Relaxed structures: SrLa2SnO6

In SrLa2SnO6, one La atom in 8 (site 2 of 2) was replaced by Ti or Ce. All runs used one cell of 40 atoms, in which the atoms and the lattice relaxed.

SrLa2SnO6 (R3), relaxed in PBEsol:
{"group": "R3", "cell": {"a": 5.98, "c": 15.056}, "sites": [["La", "3a", 0, 0, 0.2699], ["La", "3a", 0, 0, 0.771], ["O", "9b", 0.0071, 0.3865, 0.2222], ["O", "9b", 0.0689, 0.6753, 0.0642], ["Sn", "3a", 0, 0, 0.4893], ["Sr", "3a", 0, 0, 0.9997]]}

Ce substituting for La (site 2 of 2) in SrLa2SnO6 (R3), 1 in 8, spin-polarized, relaxed in PBEsol:
{"group": "R3", "cell": {"a": 11.96, "c": 15.039}, "sites": [["Ce", "3a", 0, 0, 0.2735], ["La", "3a", 0, 0, 0.7731], ["La", "9b", 0.0003, 0.5003, 0.7705], ["La", "9b", 0.1668, 0.3337, 0.6033], ["O", "9b", 0.0037, 0.1355, 0.396], ["O", "9b", 0.0051, 0.6371, 0.3985], ["O", "9b", 0.0248, 0.356, 0.8879], ["O", "9b", 0.0284, 0.8567, 0.8908], ["O", "9b", 0.0298, 0.2001, 0.7312], ["O", "9b", 0.148, 0.6706, 0.8882], ["O", "9b", 0.1637, 0.1405, 0.5545], ["O", "9b", 0.1692, 0.4678, 0.7295], ["Sn", "3a", 0, 0, 0.4894], ["Sn", "9b", 0.1663, 0.3338, 0.8229], ["Sr", "3a", 0, 0, 0.0023], ["Sr", "9b", 0.1666, 0.3335, 0.3327]]}

Ce substituting for La (site 2 of 2) in SrLa2SnO6 (R3), 1 in 8, spin-polarized, relaxed in r2SCAN:
{"group": "R3", "cell": {"a": 12.019, "c": 15.06}, "sites": [["Ce", "3a", 0, 0, 0.2717], ["La", "3a", 0, 0, 0.7703], ["La", "9b", 0.0004, 0.5004, 0.7683], ["La", "9b", 0.1667, 0.3337, 0.6016], ["O", "9b", 0.0051, 0.1361, 0.3978], ["O", "9b", 0.0065, 0.6374, 0.3995], ["O", "9b", 0.0272, 0.3562, 0.8885], ["O", "9b", 0.0294, 0.2013, 0.7324], ["O", "9b", 0.03, 0.8566, 0.891], ["O", "9b", 0.1469, 0.6725, 0.8887], ["O", "9b", 0.1615, 0.1385, 0.5554], ["O", "9b", 0.1708, 0.4682, 0.7306], ["Sn", "3a", 0, 0, 0.4893], ["Sn", "9b", 0.1664, 0.3337, 0.8226], ["Sr", "3a", 0, 0, 0.0009], ["Sr", "9b", 0, 0.4999, 0.9983]]}
